Tm2NiAl12 (P4/nbm)

The starting structure is that of Nd2NiGa12 (P4/nbm), with Nd replaced by Tm, and Ga replaced by Al.

Method
VASP relaxed the atoms and the lattice in PBE, with PBE PAW potentials (Al, Ni_pv, Tm_3), a 520 eV cutoff, Gaussian smearing of 0.1 eV and 5×5×2 k-points along the computed cell's own vectors. The spins are collinear and spin–orbit coupling is left out, so no moment has an orbital part. An atom's moment is the part within a sphere round it, so the atoms' moments needn't add up to the cell's.

Computing times, on virtual CPUs of a shared server
Method | k-points | Work | Runs | Total CPU time
PBE (VASP) | 5×5×2 | 1 cell of 30 atoms, relaxed | 4 | 1.7 h
A total includes any relaxation, mostly from another method's geometry, and further runs for band edges, spin states, other properties or references, whose cells and meshes can differ.

The 4f electrons of Tm are frozen in the core, as in Tm³⁺, so no computed moment includes theirs. By Hund's rules the free ion has 7 μB, from spin and orbit together, and a crystal's field can lower that. The PBE formation energy is against the pure elements, each relaxed by the same method, and has no fitted corrections. In a test on known compounds, such values lay typically 0.05 eV per atom from measured enthalpies, and over 0.18 in one case of ten. It doesn't show whether the crystal is stable against other compounds.

Structure
The crystal is tetragonal, P4/nbm (No. 125, origin choice 1), with a = 5.855 Å, c = 16.179 Å. These and the sites are of the conventional cell, and the computed one has 30 atoms.

Element | Site | Position | Spin moment in PBE, without the 4f electrons of Tm (μB)
Al | 8m | 0.1687, 0.3313, 0.4304 | 0.00
Al | 8m | 0.2503, 0.2497, 0.0832 | 0.00
Al | 4g | 0, 0, 0.3379 | 0.00
Al | 4g | 0, 0, 0.1851 | 0.00
Ni | 2c | 0, 1/2, 0 | 0.00
Tm | 4h | 0, 1/2, 0.2499 | 0.00

Results
Net spin moment of the 30-atom cell, without the 4f electrons of Tm: PBE gives 0.00 μB
Formation energy: PBE gives −0.260 eV/atom
Volume: PBE gives 18.49 Å³ per atom

In PBE the state given has no atom with a moment of 0.1 μB or more, and no gap or one of under 0.1 eV. Its spins started with sizes of 1.5 μB on Ni. The crystal was first relaxed from a start with parallel spins, and one other pattern of signs was then tried at that geometry. That ended with much the same moments as the first. An order that wasn't tried may lie lower. The relaxation kept the symmetry of the atoms and their starting spins. Any distortions of under 0.02 Å were then averaged out.